Relaxed structures: SrAg2RhF8

One point defect at a time was put into SrAg2RhF8: F vacancy (1-fold site); Ag vacancy. The perfect cell has 36 atoms. Its lattice was held, and the atoms relaxed.

SrAg2RhF8 (P2/m), spin-polarized, relaxed in r2SCAN:
{"group": "P2/m", "cell": {"a": 4.326, "b": 7.298, "c": 5.443, "beta": 96.97}, "sites": [["Ag", "2i", 0, 0.2565, 0], ["F", "2m", 0.0049, 0, 0.7528], ["F", "2n", 0.1097, 0.5, 0.281], ["F", "4o", 0.4109, 0.2957, 0.7181], ["Rh", "1h", 0.5, 0.5, 0.5], ["Sr", "1g", 0.5, 0, 0.5]]}

SrAg2RhF8 (P2/m), spin-polarized, relaxed in PBEsol (doubtful):
{"group": "P2/m", "cell": {"a": 4.348, "b": 7.262, "c": 5.435, "beta": 96.56}, "sites": [["Ag", "2i", 0, 0.2557, 0], ["F", "2m", 0.0032, 0, 0.2494], ["F", "2n", 0.1183, 0.5, 0.2785], ["F", "4o", 0.4033, 0.2958, 0.7149], ["Rh", "1h", 0.5, 0.5, 0.5], ["Sr", "1g", 0.5, 0, 0.5]]}

A neutral Ag vacancy in SrAg2RhF8 (P2/m), 36-atom cell, spin-polarized, relaxed in r2SCAN:
{"group": "P2", "cell": {"a": 7.352, "b": 7.298, "c": 9.646, "beta": 98.64}, "sites": [["Ag", "1a", 0, 0.2787, 0], ["Ag", "2e", 0.3295, 0.7383, 0.6679], ["Ag", "2e", 0.338, 0.2492, 0.668], ["F", "2e", 0.0094, 0.6879, 0.698], ["F", "2e", 0.0096, 0.2835, 0.7044], ["F", "2e", 0.1506, 0.489, 0.1322], ["F", "2e", 0.1732, 0.9868, 0.5805], ["F", "2e", 0.1732, 0.0643, 0.0849], ["F", "2e", 0.1865, 0.4872, 0.537], ["F", "2e", 0.3274, 0.7201, 0.9547], ["F", "2e", 0.3288, 0.3151, 0.9458], ["F", "2e", 0.3404, 0.6929, 0.3782], ["F", "2e", 0.3438, 0.2844, 0.3718], ["F", "2e", 0.4931, 0.5159, 0.7991], ["F", "2e", 0.4997, 0.985, 0.2518], ["Rh", "1c", 0.5, 0.5193, 0], ["Rh", "2e", 0.167, 0.487, 0.3343], ["Sr", "1c", 0.5, 0.0161, 0], ["Sr", "2e", 0.1616, 0.984, 0.3244]]}
